Relaxed structures: VH4O2Cl2

One point defect at a time was put into VH4O2Cl2: H interstitial; Cl interstitial. The perfect cell has 45 atoms. Its lattice was held, and the atoms relaxed.

VH4O2Cl2 (C2/m), spin-polarized, not the ground state, relaxed in r2SCAN:
{"group": "C2/m", "cell": {"a": 7.241, "b": 8.786, "c": 3.628, "beta": 99.06}, "sites": [["Cl", "4i", 0.2396, 0, 0.5692], ["H", "8j", 0.0855, 0.3063, 0.1609], ["O", "4g", 0, 0.2406, 0], ["V", "2a", 0, 0, 0]]}

VH4O2Cl2 (C2/m), spin-polarized, not the ground state, relaxed in r2SCAN+D3(BJ)-ATM:
{"group": "C2/m", "cell": {"a": 7.112, "b": 8.73, "c": 3.607, "beta": 98.04}, "sites": [["Cl", "4i", 0.2434, 0, 0.5611], ["H", "8j", 0.0848, 0.3076, 0.1628], ["O", "4g", 0, 0.2414, 0], ["V", "2a", 0, 0, 0]]}

A neutral Cl interstitial in VH4O2Cl2 (C2/m), 45-atom cell, spin-polarized, not the ground state, relaxed in r2SCAN:
46
Lattice="-2.2522 -4.3928 -7.2404 -2.2522 4.3928 -7.2404 7.9205 0 -3.3363" pbc="T T T"
Cl 1.224 -0.177 -16.09
V 2.651 -0.17 -14.153
Cl 0.691 -0.317 -12.701
Cl -3.299 -0.01 -12.348
Cl 3.977 -0.251 -12.087
H 2.562 2.364 -11.767
H 0.471 2.388 -11.407
H -2.471 -1.948 -11.327
H -0.919 1.723 -11.143
O 2.12 2.063 -10.954
H 2.372 -2.739 -10.92
H 4.984 -1.687 -10.861
O -2.016 -2.489 -10.66
V 2.001 -0.095 -10.657
O 5.443 2.394 -10.515
V 5.417 -4.301 -10.4
O 1.932 -2.135 -10.273
O 5.397 -2.236 -10.17
H -1.396 -1.9 -10.203
H 2.525 2.589 -10.237
Cl -2.803 2.566 -10.131
H 2.259 -2.44 -9.414
Cl -0.071 0.051 -9.306
Cl 3.302 0.15 -8.606
H -2.471 2.049 -8.093
H 0.545 2.896 -7.88
H 4.496 1.653 -7.61
H 0.769 -2.493 -7.521
H 3.997 -1.995 -7.337
O 1.071 2.292 -7.327
V 1.248 0.218 -7.249
O 1.444 -1.916 -7.126
O 5.147 2.178 -7.113
H 5.474 -1.976 -6.775
O 4.61 -2.452 -6.743
H 1.577 2.832 -6.696
H -1.906 1.832 -6.633
H -1.867 -1.68 -6.381
H 5.43 1.633 -6.346
H 1.548 -2.19 -6.19
Cl -0.695 0.045 -5.749
Cl 2.566 0.647 -5.279
Cl 5.866 0.453 -4.744
O 1.768 -1.943 -4.38
V 0.831 -0.084 -3.774
Cl 1.737 0.218 -1.433

A neutral Cl interstitial in VH4O2Cl2 (C2/m), 45-atom cell, spin-polarized, not the ground state, relaxed in r2SCAN+D3(BJ)-ATM:
46
Lattice="-2.2643 -4.365 -7.2372 -2.2643 4.365 -7.2372 7.7511 0 -3.2689" pbc="T T T"
Cl 1.054 -0.179 -16.027
V 2.493 -0.159 -14.103
Cl 0.548 -0.321 -12.643
Cl -3.287 0.008 -12.36
Cl 3.832 -0.259 -12.048
H 2.508 2.396 -11.667
H 0.4 2.367 -11.41
H -2.481 -1.909 -11.31
H -0.991 1.7 -11.151
H 2.234 -2.731 -10.857
O 2.02 2.068 -10.891
H 4.828 -1.672 -10.816
O -2.034 -2.455 -10.641
V 1.873 -0.089 -10.613
O 5.288 2.361 -10.429
V 5.258 -4.28 -10.335
O 1.781 -2.122 -10.222
H -1.414 -1.871 -10.178
O 5.238 -2.22 -10.123
Cl -2.832 2.533 -10.093
H 2.381 2.581 -10.14
H 2.08 -2.424 -9.353
Cl -0.187 0.066 -9.253
Cl 3.201 0.144 -8.584
H -2.455 1.997 -8.066
H 0.473 2.878 -7.853
H 4.364 1.637 -7.563
H 0.669 -2.505 -7.488
H 3.842 -1.972 -7.339
O 0.977 2.272 -7.282
V 1.161 0.206 -7.219
O 1.351 -1.925 -7.11
O 5.011 2.165 -7.064
O 4.441 -2.421 -6.725
H 5.3 -1.938 -6.732
H 1.482 2.812 -6.65
H -1.901 1.805 -6.598
H -1.883 -1.656 -6.373
H 5.291 1.624 -6.293
H 1.478 -2.198 -6.175
Cl -0.76 0.039 -5.694
Cl 2.507 0.636 -5.278
Cl 5.728 0.457 -4.683
O 1.708 -1.937 -4.389
V 0.794 -0.084 -3.755
Cl 1.737 0.21 -1.443
